CsCrF5 (Pmc21)

The starting structure is that of RbCrF5 (Pmc21), with Rb replaced by Cs.

Method
VASP relaxed the atoms and the lattice in PBE+U, with PBE PAW potentials (F, Cr_pv, Cs_sv), a 520 eV cutoff, Gaussian smearing of 0.05 eV, U = 3.7 eV on Cr d and 4×3×2 k-points along the computed cell's own vectors. r2SCAN was run once at that geometry, with no U, from the same starting spins. Its potential for Cr has the 3p shell in the core. The spins are collinear and spin–orbit coupling is left out, so no moment has an orbital part. An atom's moment is the part within a sphere round it, so the atoms' moments needn't add up to the cell's. In a test, such moments on V to Ni lay typically 0.2 to 0.4 μB from measured ordered moments. In a test, a search of spin orders like the one below ended with antiparallel spins for three in four known antiferromagnets, and with parallel ones for seven in eight ferromagnets.

Computing times, on virtual CPUs of a shared server
Method | k-points | Work | Runs | Total CPU time
PBE+U (VASP) | 4×3×2 | 1 cell of 28 atoms, relaxed | 9 | 11 h
r2SCAN (VASP) | 4×3×2 | 1 cell of 28 atoms, fixed geometry | 1 | 3.1 h
A total includes any relaxation, mostly from another method's geometry, and further runs for band edges, spin states, other properties or references, whose cells and meshes can differ.

The PBE+U formation energy is against the pure elements, each relaxed by the same method but with no U on Cr. It includes the fitted corrections of Wang et al. (2021) that the Materials Project uses: −0.462 eV for each F and −1.999 eV for each Cr. In a test on known compounds, such values lay typically 0.05 eV per atom from measured enthalpies, and over 0.18 in one case of ten. It doesn't show whether the crystal is stable against other compounds.

Structure
The crystal is orthorhombic (Pmc21). Its 28-atom cell in POSCAR format:
CsCrF5
1.0
5.7098 0 0
0 8.1612 0
0 0 11.1713
F Cr Cs
20 4 4
Direct
0.2745 0.5435 0.9046
0.7499 0.7135 0.2574
0.2252 0.0383 0.23
0.7499 0.2865 0.7574
0.5 0.2644 0.9543
0.7748 0.9617 0.73
0.5 0.5326 0.6977
0.2252 0.9617 0.73
0 0.8276 0.0888
0.7748 0.0383 0.23
0.5 0.4674 0.1977
0.7255 0.4565 0.4046
0.2501 0.7135 0.2574
0 0.8866 0.4084
0 0.1724 0.5888
0.2501 0.2865 0.7574
0 0.1134 0.9084
0.2745 0.4565 0.4046
0.5 0.7356 0.4543
0.7255 0.5435 0.9046
0 0.8825 0.2465
0.5 0.5829 0.3368
0.5 0.4171 0.8368
0 0.1175 0.7465
0.5 0.888 0.9782
0.5 0.112 0.4782
0 0.3716 0.1166
0 0.6284 0.6166

Spin moments in μB, in the same order of atoms:
PBE+U: 0.00 0.00 0.00 0.00 −0.02 0.00 −0.02 0.00 −0.02 0.00 0.02 0.00 0.00 −0.02 0.02 0.00 0.02 0.00 0.02 0.00 2.02 −2.02 2.02 −2.02 0.00 0.00 0.00 0.00
r2SCAN: 0.01 0.00 0.01 0.00 −0.02 −0.01 −0.02 −0.01 −0.02 0.01 0.02 −0.01 0.00 −0.02 0.02 0.00 0.02 −0.01 0.02 0.01 1.96 −1.96 1.96 −1.96 0.00 0.00 0.00 0.00

Results
Net spin moment of the 28-atom cell: PBE+U gives 0.00 μB, r2SCAN gives 0.00 μB
Formation energy: PBE+U gives −2.907 eV/atom
Volume: PBE+U gives 18.59 Å³ per atom

In PBE+U the state given has antiparallel spins that cancel, and a gap at the computed k-points. Its spins started with sizes of 4 μB on Cr. The crystal was first relaxed from a start with parallel spins, and two other patterns of signs were then tried at that geometry. The lower lay 4 meV per atom of Cr below the first state, so it was relaxed in its turn and is the one given. The first had parallel spins, with a net moment of 8.00 μB for this cell. So small a difference leaves the true order open. The relaxation kept the symmetry of the atoms and their starting spins. Any distortions of under 0.02 Å were then averaged out.